Relaxed structures: GaAl6P3As4

One point defect at a time was put into GaAl6P3As4: Ga-on-Al antisite (next to 1 As and 5 P); P vacancy (site 2 of 2); As vacancy (next to 4 Al and 2 Ga). The perfect cell has 28 atoms. Its lattice was held, and the atoms relaxed.

A neutral Ga-on-Al antisite (next to 1 As and 5 P) in GaAl6P3As4 (P-1), 28-atom cell, relaxed in r2SCAN:
28
Lattice="-6.076 1.8234 -0.0255 0 7.2934 0 1.0589 3.6467 -11.0009" pbc="T T T"
Ga -3.398 5.475 -10.306
Al -3.361 9.116 -10.324
P -1.698 7.328 -9.468
P -1.691 10.902 -9.486
Al -0.158 5.472 -8.799
Al -0.122 9.115 -8.768
As -4.468 9.109 -7.955
As -4.484 5.476 -7.926
Al -2.805 3.64 -7.198
Al -2.804 7.299 -7.194
As -1.18 5.471 -6.348
As -1.173 9.116 -6.317
Ga -5.548 5.473 -5.5
Ga -5.539 9.113 -5.533
As -3.839 3.644 -4.689
As -3.842 7.299 -4.677
Al -2.188 9.12 -3.853
Al -2.204 5.47 -3.842
As -0.539 3.655 -3.076
As -0.55 7.293 -3.065
Al -4.875 3.642 -2.256
Al -4.871 7.295 -2.238
P -3.294 1.822 -1.535
P -3.297 5.464 -1.548
Al -1.679 3.65 -0.709
Al -1.65 7.29 -0.71
P -0.022 1.858 -0.023
P -0.019 5.435 -0.021

A neutral Ga-on-Al antisite (next to 1 As and 5 P) in GaAl6P3As4 (P-1), 28-atom cell, relaxed in PBEsol:
28
Lattice="-6.0738 1.8132 -0.041 0 7.2527 0 1.0301 3.6264 -10.9557" pbc="T T T"
Ga -3.422 5.444 -10.272
Al -3.392 9.064 -10.302
P -1.752 10.846 -9.456
P -1.756 7.283 -9.433
Al -0.196 5.44 -8.773
Al -0.166 9.067 -8.739
As -4.541 5.449 -7.901
As -4.524 9.058 -7.938
Al -2.842 3.621 -7.186
Al -2.844 7.258 -7.167
As -1.205 5.44 -6.318
As -1.203 9.068 -6.284
Ga -5.554 9.06 -5.528
Ga 0.51 3.63 -5.45
As -3.837 3.62 -4.702
As -3.838 7.255 -4.683
Al -2.193 5.436 -3.835
Al -2.183 9.069 -3.826
As -0.512 3.634 -3.057
As -0.518 7.247 -3.063
Al -4.854 3.62 -2.258
Al -4.855 7.258 -2.237
P -3.269 5.438 -1.557
P -3.266 1.811 -1.54
Al -1.677 3.63 -0.7
Al -1.642 7.25 -0.71
P -0.018 1.845 -0.029
P -0.02 5.411 -0.014

A neutral P vacancy (site 2 of 2) in GaAl6P3As4 (P-1), 28-atom cell, relaxed in r2SCAN:
27
Lattice="-6.076 1.8234 -0.0255 0 7.2934 0 1.0589 3.6467 -11.0009" pbc="T T T"
Al -3.182 5.327 -10.235
Al -3.201 9.377 -10.227
P -1.583 7.241 -9.544
P -1.51 10.997 -9.545
Al -0.048 9.066 -8.73
Al -0.142 5.543 -8.534
As -4.44 5.545 -8.105
As -4.354 9.071 -8.076
Al -2.816 3.661 -7.156
Al -2.842 7.279 -7.052
As -1.144 9.121 -6.393
As -1.184 5.463 -6.28
Ga 0.529 3.647 -5.5
Ga 0.529 7.293 -5.5
As -3.833 3.654 -4.746
As -3.873 7.289 -4.633
Al -2.175 9.131 -3.974
Al -2.201 5.455 -3.87
As -0.663 7.339 -2.95
As -0.577 3.572 -2.921
Al -4.875 3.574 -2.493
Al -4.969 7.344 -2.297
P -3.434 1.876 -1.483
P -3.507 5.413 -1.481
Al -1.835 3.79 -0.791
Al -1.816 7.033 -0.799
P 0 5.47 0

A neutral P vacancy (site 2 of 2) in GaAl6P3As4 (P-1), 28-atom cell, relaxed in PBEsol:
27
Lattice="-6.0738 1.8132 -0.041 0 7.2527 0 1.0301 3.6264 -10.9557" pbc="T T T"
Al -3.25 5.303 -10.23
Al -3.233 9.267 -10.198
P -1.685 7.225 -9.488
P -1.568 10.941 -9.489
Al -0.093 9.027 -8.698
Al -0.187 5.517 -8.524
As -4.488 5.51 -8.067
As -4.42 9.027 -8.035
Al -2.829 3.654 -7.178
Al -2.848 7.239 -7.068
As -1.174 9.074 -6.36
As -1.202 5.436 -6.236
Ga 0.515 3.626 -5.478
Ga 0.515 7.253 -5.478
As -3.841 3.63 -4.761
As -3.869 7.244 -4.637
Al -2.196 9.079 -3.929
Al -2.214 5.412 -3.819
As -0.624 7.291 -2.962
As -0.556 3.556 -2.93
Al -4.856 3.549 -2.473
Al -4.95 7.291 -2.298
P -3.358 1.841 -1.509
P -3.476 5.378 -1.508
Al -1.794 3.763 -0.767
Al -1.811 7.051 -0.799
P 0 5.44 0

A neutral As vacancy (next to 4 Al and 2 Ga) in GaAl6P3As4 (P-1), 28-atom cell, relaxed in r2SCAN:
27
Lattice="-6.076 1.8234 -0.0255 0 7.2934 0 1.0589 3.6467 -11.0009" pbc="T T T"
P -5.014 10.958 -10.933
Al -3.341 5.483 -10.308
Al -3.373 9.109 -10.304
P -1.684 7.299 -9.594
P -1.733 10.938 -9.46
Al -0.129 5.464 -8.783
Al -0.148 9.12 -8.71
As -4.504 5.501 -7.891
As -4.474 9.063 -7.884
Al -2.734 7.262 -7.417
Al -2.844 3.648 -7.18
As -1.275 5.496 -6.285
As -1.304 9.045 -6.278
Ga 0.415 3.533 -5.59
Ga 0.437 7.35 -5.547
As -3.854 3.61 -4.653
Al -2.04 1.981 -3.791
Al -2.142 5.352 -3.815
As -0.372 3.75 -3.103
As -0.589 7.267 -3.1
Al -4.876 3.626 -2.249
Al -4.938 7.34 -2.044
P -3.273 1.791 -1.638
P -3.305 5.51 -1.605
Al -1.576 3.688 -0.767
Al -1.664 7.279 -0.696
P -6.065 3.638 -0.05

A neutral As vacancy (next to 4 Al and 2 Ga) in GaAl6P3As4 (P-1), 28-atom cell, relaxed in PBEsol:
27
Lattice="-6.0738 1.8132 -0.041 0 7.2527 0 1.0301 3.6264 -10.9557" pbc="T T T"
P -5.039 10.894 -10.906
Al -3.365 5.452 -10.291
Al -3.407 9.057 -10.269
P -1.72 7.261 -9.574
P -1.779 10.876 -9.421
Al -0.181 5.438 -8.749
Al -0.192 9.062 -8.68
As -4.542 5.467 -7.885
As -4.512 9.011 -7.86
Al -2.77 7.215 -7.39
Al -2.872 3.62 -7.151
As -1.291 5.461 -6.259
As -1.313 8.973 -6.257
Ga 0.411 3.52 -5.567
Ga 0.448 7.282 -5.497
As -3.863 3.594 -4.653
Al -2.047 1.968 -3.795
Al -2.167 5.346 -3.804
As -0.355 3.745 -3.115
As -0.572 7.232 -3.075
Al -4.874 3.611 -2.243
Al -4.91 7.313 -2.07
P -3.24 1.795 -1.634
P -3.298 5.478 -1.596
Al -1.579 3.667 -0.789
Al -1.662 7.233 -0.682
P -6.07 3.615 -0.059
